Relaxed structures: BiSbTe3

Sheets with different numbers of (0001) layers were taken from layered BiSbTe3, stacked as in the bulk. Each sheet stands free in vacuum, and its atoms and in-plane lattice relaxed.

BiSbTe3 (R3m), relaxed in PBE+D3(BJ):
{"group": "R3m", "cell": {"a": 4.33, "c": 30.063}, "sites": [["Bi", "3a", 0, 0, 0.6006], ["Sb", "3a", 0, 0, 0.3999], ["Te", "3a", 0, 0, 0.0021], ["Te", "3a", 0, 0, 0.2084], ["Te", "3a", 0, 0, 0.789]]}

A sheet of BiSbTe3 (R3m), 1 layer, relaxed in PBE+D3(BJ):
5
Lattice="4.2943 0 0 -2.1471 3.719 0 0 0 20.4382" pbc="T T F"
Te 2.147 1.24 6.472
Sb 0 2.479 8.16
Te 0 0 10.114
Bi 2.147 1.24 12.19
Te 0 2.479 13.965

A sheet of BiSbTe3 (R3m), 2 layers, relaxed in PBE+D3(BJ):
10
Lattice="4.3097 0 0 -2.1548 3.7323 0 0 0 30.4524" pbc="T T F"
Te 2.155 1.244 6.445
Sb 0 2.488 8.121
Te 0 0 10.075
Bi 2.155 1.244 12.135
Te 0 2.488 13.919
Te 0 0 16.533
Sb 2.155 1.244 18.228
Te 0 2.488 20.168
Bi 0 0 22.243
Te 2.155 1.244 24.006

A sheet of BiSbTe3 (R3m), 3 layers, relaxed in PBE+D3(BJ):
15
Lattice="4.314 0 0 -2.157 3.736 0 0 0 40.4666" pbc="T T F"
Te 2.157 1.245 6.406
Sb 0 2.491 8.08
Te 0 0 10.033
Bi 2.157 1.245 12.09
Te 0 2.491 13.873
Te 0 0 16.495
Sb 2.157 1.245 18.184
Te 0 2.491 20.128
Bi 0 0 22.194
Te 2.157 1.245 23.972
Te 0 2.491 26.593
Sb 0 0 28.287
Te 2.157 1.245 30.224
Bi 0 2.491 32.298
Te 0 0 34.059
